Relaxed structures: CuAgSi4P6

In CuAgSi4P6, every P atom was replaced by As or Sb. Each began in the structure of CuAgSi4P6, and the atoms and the lattice relaxed within its symmetry.

CuAgSi4P6 (Cm), relaxed in PBEsol (our DFT code):
{"group": "Cm", "cell": {"a": 6.51, "b": 11.137, "c": 6.51, "beta": 110.76}, "sites": [["Ag", "2a", 0.4967, 0.5, 0], ["Cu", "2a", 0.4972, 0, 0.5041], ["P", "2a", 0.3674, 0.5, 0.6041], ["P", "2a", 0.3927, 0, 0.134], ["P", "4b", 0.3674, 0.3236, 0.1308], ["P", "4b", 0.3754, 0.1655, 0.6274], ["Si", "4b", 0.4946, 0.1627, 0.0049], ["Si", "4b", 0.4962, 0.3341, 0.5052]]}

CuAgSi4P6 (Cm), relaxed in SG4 (VASP):
{"group": "Cm", "cell": {"a": 6.493, "b": 11.11, "c": 6.493, "beta": 110.99}, "sites": [["Ag", "2a", 0.4954, 0.5, 0.9998], ["Cu", "2a", 0.4965, 0, 0.5043], ["P", "2a", 0.368, 0.5, 0.6027], ["P", "2a", 0.3928, 0, 0.133], ["P", "4b", 0.3674, 0.3232, 0.1312], ["P", "4b", 0.3755, 0.1661, 0.6279], ["Si", "4b", 0.4947, 0.1628, 0.005], ["Si", "4b", 0.4968, 0.334, 0.5054]]}

CuAgSi4As6 (Cm), relaxed in SG4 (VASP):
{"group": "Cm", "cell": {"a": 6.825, "b": 11.65, "c": 6.821, "beta": 110.9}, "sites": [["Ag", "2a", 0.4991, 0.5, 0.9952], ["As", "2a", 0.3644, 0.5, 0.6038], ["As", "2a", 0.3907, 0, 0.1345], ["As", "4b", 0.3692, 0.3264, 0.1305], ["As", "4b", 0.3755, 0.1642, 0.6282], ["Cu", "2a", 0.4967, 0, 0.5021], ["Si", "4b", 0.4948, 0.1637, 0.0066], ["Si", "4b", 0.4956, 0.3333, 0.5063]]}

CuAgSi4Sb6 (Cm), relaxed in SG4 (VASP):
{"group": "Cm", "cell": {"a": 7.37, "b": 12.634, "c": 7.369, "beta": 109.96}, "sites": [["Ag", "2a", 0.0042, 0, 0.9934], ["Cu", "2a", 0.4994, 0, 0.5001], ["Sb", "2a", 0.3602, 0.5, 0.6132], ["Sb", "2a", 0.3843, 0, 0.1396], ["Sb", "4b", 0.3717, 0.3321, 0.1278], ["Sb", "4b", 0.3756, 0.1598, 0.6263], ["Si", "4b", 0.4943, 0.332, 0.506], ["Si", "4b", 0.4949, 0.1648, 0.0062]]}

CuAgSi4As6 (Cm), held on the lattice of CuAgSi4P6, relaxed in PBEsol (our DFT code) (doubtful: a control may not isolate what it is meant to, or may not be quite as described):
{"group": "Cm", "cell": {"a": 6.508, "b": 11.137, "c": 6.507, "beta": 110.7}, "sites": [["Ag", "2a", 0.084, 0, 0.046], ["As", "2a", 0.3664, 0.5, 0.6504], ["As", "2a", 0.4806, 0, 0.179], ["As", "4b", 0.334, 0.1668, 0.6069], ["As", "4b", 0.3695, 0.3308, 0.1077], ["Cu", "2a", 0.4899, 0, 0.5329], ["Si", "4b", 0.4547, 0.3372, 0.4855], ["Si", "4b", 0.492, 0.1636, 0.9852]]}

CuAgSi4As6 (Cm), held on the lattice of CuAgSi4P6, relaxed in SG4 (VASP) (doubtful: a control may not isolate what it is meant to, or may not be quite as described):
{"group": "Cm", "cell": {"a": 6.491, "b": 11.11, "c": 6.491, "beta": 110.9}, "sites": [["Ag", "2a", 0.1138, 0, 0.064], ["As", "2a", 0.0164, 0.5, 0.1924], ["As", "2a", 0.3628, 0.5, 0.6674], ["As", "4b", 0.32, 0.1679, 0.6011], ["As", "4b", 0.374, 0.3324, 0.1027], ["Cu", "2a", 0.4765, 0, 0.5278], ["Si", "4b", 0.439, 0.3401, 0.4805], ["Si", "4b", 0.4929, 0.1628, 0.9794]]}
